Relaxed structures: MgZn2S2Se

In MgZn2S2Se, every Mg atom was replaced by Be or Cd. Each began in the structure of MgZn2S2Se, and the atoms and the lattice relaxed within its symmetry.

MgZn2S2Se (I-4m2), relaxed in SOGGA (VASP):
{"group": "I-4m2", "cell": {"a": 3.91, "c": 16.617}, "sites": [["Mg", "2a", 0, 0, 0], ["S", "4f", 0, 0.5, 0.5869], ["Se", "2c", 0, 0.5, 0.25], ["Zn", "4e", 0, 0, 0.3361]]}

MgZn2S2Se (I-4m2), relaxed in LDA (SIESTA):
{"group": "I-4m2", "cell": {"a": 3.888, "c": 16.451}, "sites": [["Mg", "2a", 0, 0, 0], ["S", "4f", 0, 0.5, 0.5874], ["Se", "2c", 0, 0.5, 0.25], ["Zn", "4e", 0, 0, 0.3364]]}

BeZn2S2Se (I-4m2), relaxed in PBEsol (Quantum ESPRESSO):
{"group": "I-4m2", "cell": {"a": 3.714, "c": 15.976}, "sites": [["Be", "2a", 0, 0, 0], ["S", "4f", 0, 0.5, 0.5688], ["Se", "2c", 0, 0.5, 0.25], ["Zn", "4e", 0, 0, 0.3449]]}

BeZn2S2Se (I-4m2), relaxed in SOGGA (VASP):
{"group": "I-4m2", "cell": {"a": 3.707, "c": 15.934}, "sites": [["Be", "2a", 0, 0, 0], ["S", "4f", 0, 0.5, 0.5688], ["Se", "2c", 0, 0.5, 0.25], ["Zn", "4e", 0, 0, 0.345]]}

CdZn2S2Se (I-4m2), relaxed in SOGGA (VASP):
{"group": "I-4m2", "cell": {"a": 3.936, "c": 16.897}, "sites": [["Cd", "2a", 0, 0, 0], ["S", "4f", 0, 0.5, 0.5918], ["Se", "2c", 0, 0.5, 0.25], ["Zn", "4e", 0, 0, 0.3339]]}

CdZn2S2Se (I-4m2), relaxed in LDA (SIESTA):
{"group": "I-4m2", "cell": {"a": 3.895, "c": 16.701}, "sites": [["Cd", "2a", 0, 0, 0], ["S", "4f", 0, 0.5, 0.5914], ["Se", "2c", 0, 0.5, 0.25], ["Zn", "4e", 0, 0, 0.3349]]}

CdZn2S2Se (I-4m2), held on the lattice of MgZn2S2Se, relaxed in r2SCAN (VASP):
{"group": "I-4m2", "cell": {"a": 3.939, "c": 16.709}, "sites": [["Cd", "2a", 0, 0, 0], ["S", "4f", 0, 0.5, 0.5924], ["Se", "2c", 0, 0.5, 0.25], ["Zn", "4e", 0, 0, 0.3334]]}

CdZn2S2Se (I-4m2), held on the lattice of MgZn2S2Se, relaxed in PBEsol (Quantum ESPRESSO):
{"group": "I-4m2", "cell": {"a": 3.918, "c": 16.643}, "sites": [["Cd", "2a", 0, 0, 0], ["S", "4f", 0, 0.5, 0.5919], ["Se", "2c", 0, 0.5, 0.25], ["Zn", "4e", 0, 0, 0.3339]]}

CdZn2S2Se (I-4m2), held on the lattice of MgZn2S2Se, relaxed in SOGGA (VASP):
{"group": "I-4m2", "cell": {"a": 3.91, "c": 16.616}, "sites": [["Cd", "2a", 0, 0, 0], ["S", "4f", 0, 0.5, 0.5919], ["Se", "2c", 0, 0.5, 0.25], ["Zn", "4e", 0, 0, 0.334]]}
